Relaxed structures: LiAuTe

A uniaxial stress strained LiAuTe along [010]. Positive strain is tensile. Indices refer to the conventional cell of the ordered crystal (Fddd). The atoms and the rest of the lattice relaxed, so that the only stress is the imposed one.

LiAuTe (Fddd), -3% uniaxial strain along [010], relaxed in PBE (VASP):
{"group": "Fddd", "origin": 2, "cell": {"a": 10.147, "b": 10.467, "c": 12.132}, "sites": [["Au", "16d", 0, 0, 0.5], ["Li", "16g", 0.125, 0.125, 0.2942], ["Te", "16e", 0.0855, 0.375, 0.375]]}

LiAuTe (Fddd), -1.5% uniaxial strain along [010], relaxed in PBE (VASP):
{"group": "Fddd", "origin": 2, "cell": {"a": 10.148, "b": 10.629, "c": 11.969}, "sites": [["Au", "16d", 0, 0, 0.5], ["Li", "16g", 0.125, 0.125, 0.2964], ["Te", "16e", 0.0854, 0.375, 0.375]]}

LiAuTe (Fddd), +1.5% uniaxial strain along [010], relaxed in PBE (VASP):
{"group": "Fddd", "origin": 2, "cell": {"a": 10.143, "b": 10.952, "c": 11.667}, "sites": [["Au", "16d", 0, 0, 0.5], ["Li", "16g", 0.125, 0.125, 0.3], ["Te", "16e", 0.0854, 0.375, 0.375]]}

LiAuTe (Fddd), +3% uniaxial strain along [010], relaxed in PBE (VASP):
{"group": "Fddd", "origin": 2, "cell": {"a": 10.137, "b": 11.114, "c": 11.527}, "sites": [["Au", "16d", 0, 0, 0.5], ["Li", "16g", 0.125, 0.125, 0.3013], ["Te", "16e", 0.0856, 0.375, 0.375]]}

LiAuTe (Fddd), +3% uniaxial strain along [010], other dimensions held, relaxed in PBE (VASP):
{"group": "Fddd", "origin": 2, "cell": {"a": 10.146, "b": 11.114, "c": 11.814}, "sites": [["Au", "16d", 0, 0, 0.5], ["Li", "16g", 0.125, 0.125, 0.3002], ["Te", "16e", 0.0878, 0.375, 0.375]]}
